Triclinic AlGa5As4Sb2 from first principles

This crystal was built from Al3As2Sb (Imm2; itself made from AlAs by substitution) by replacing 83.3% of the Al by Ga in an ordered pattern.

Structure relaxed by r2SCAN in our DFT code. Also run on that structure: the hybrid r2SCANh (VASP). Relaxed separately: PBE (our DFT code).

Computing times, on virtual CPUs of a shared Intel Xeon (Granite Rapids) server
Method | k-points | One run
r2SCAN (our DFT code) | 4×4×4 | 2.9 min on 4 CPUs
r2SCAN (VASP) | 4×4×4 | not given
PBE (our DFT code) | 4×4×4 | 5.5 min on 1 CPU
r2SCAN+D3(BJ) (VASP) | 4×4×4 | not given
r2SCANh (VASP) | 2×2×2 | not given
One run is the wall time to compute the 12-atom cell from scratch, at fixed geometry with those k-points, plus any analysis of its bands, orbitals and charges, which differs between methods.

The crystal is triclinic, P1 (No. 1), with a = 7.132 Å, b = 7.133 Å, c = 7.133 Å, α = 70.6°, β = 60.0°, γ = 80.5°. Its sites are Ga (0.000, 0.012, 0.012), (0.999, 0.511, 0.513), (0.649, 0.995, 0.669), (0.650, 0.494, 0.170), (0.350, 0.494, 0.819); Al (0.352, 0.993, 0.317); As (0.663, 0.626, 0.794), (0.663, 0.125, 0.293), (0.337, 0.625, 0.457), (0.337, 0.125, 0.956); Sb (0.000, 0.125, 0.625), (0.000, 0.625, 0.125).

At 0 K, PBE finds no imaginary vibration at the zone centre.

Property | Method and value
Band gap (eV) | r2SCAN gives 0.71, r2SCANh gives 1.23, PBE gives 0.04
Formation energy (eV/atom) | r2SCAN gives −0.384, PBE gives −0.286
Volume per atom (Å³) | r2SCAN gives 24.70, PBE gives 25.65
Bulk modulus (GPa) | PBE gives 55

In r2SCAN the gap is direct in this ordered cell; the valence edge is mainly Sb p and As p; the conduction edge is mainly Ga s and As s.